Computed properties of Mn3Pb (P63/mmc)

Mn3Pb was modelled from Fe3Sn (P63/mmc) by replacing Sn by Pb, then replacing Fe by Mn.

r2SCAN: meta-GGA DFT, gave the structure
HSE06: hybrid DFT, relaxed for itself
PBEsol: plane-wave DFT, relaxed for itself

Computing times, on virtual CPUs of a shared AMD EPYC server
Method | k-points | One run
r2SCAN | 8×8×9 | 1.8 min on 1 CPU
PBEsol | 8×8×9 | 48 s on 1 CPU
HSE06 | 7×7×7 | 40 s on 16 CPUs
PBEsol+DMFT (w2dynamics) | 10×8×8 | not given
One run is the wall time to compute the 8-atom cell from scratch, at fixed geometry with those k-points, plus any analysis of its bands, orbitals and charges, which differs between methods. DMFT's k-points and times are for primitive cells, which can have fewer atoms, and one run covers its bands and all the iterations of its loop.

r2SCAN tends to overstate a metal's moments. The formation energy's elemental references include antiferromagnetic fcc Mn. HSE06 tends to make a metal's bands too wide and its moments too large, so a GGA is often nearer to measurement. Bulk Mn3Pb was computed with parallel spins. At its relaxed geometry under PBEsol, the lower of two antiparallel starts ends within 15 meV per magnetic atom, so the true order is left open. That test may not hold for r2SCAN, which finds much larger moments.

The crystal is hexagonal (P63/mmc). Its primitive cell in POSCAR format:
Mn3Pb
1.0
5.9985 0 0
-2.9993 5.1949 0
0 0 4.6693
Mn Pb
6 2
Direct
0.843 0.686 0.25
0.157 0.314 0.75
0.157 0.843 0.75
0.843 0.157 0.25
0.314 0.157 0.25
0.686 0.843 0.75
0.3333 0.6667 0.25
0.6667 0.3333 0.75

Method | Formation energy (eV/atom) | Spin moment per atom (μB) | Volume per atom (Å³) | Bulk modulus (GPa)
r2SCAN | 0.136 | 3.00 | 18.19 | n/a
HSE06 | 0.119 | 3.23 | 19.75 | 52
PBEsol | 0.420 | 1.21 | 14.03 | 133

It has no band gap in r2SCAN, and the states at the Fermi level are mainly Mn d. It has none in HSE06 either. The machine-learned potential MACE-MPA-0 disagrees on the bulk modulus, giving 14 GPa. Dynamical mean-field theory (PBEsol+DMFT in w2dynamics; U = 6 eV and J = 0.76 eV on Mn d) describes the paramagnet at 600 K. Such results depend on U and J. The paramagnet is a bad metal, in which d electrons of Mn scatter too strongly to form quasiparticles, so it has no mass enhancement. It has unscreened d moments of up to 3.7 μB.

At 0 K, r2SCAN finds no imaginary vibration at the zone centre. In r2SCAN it is unstable against its elements.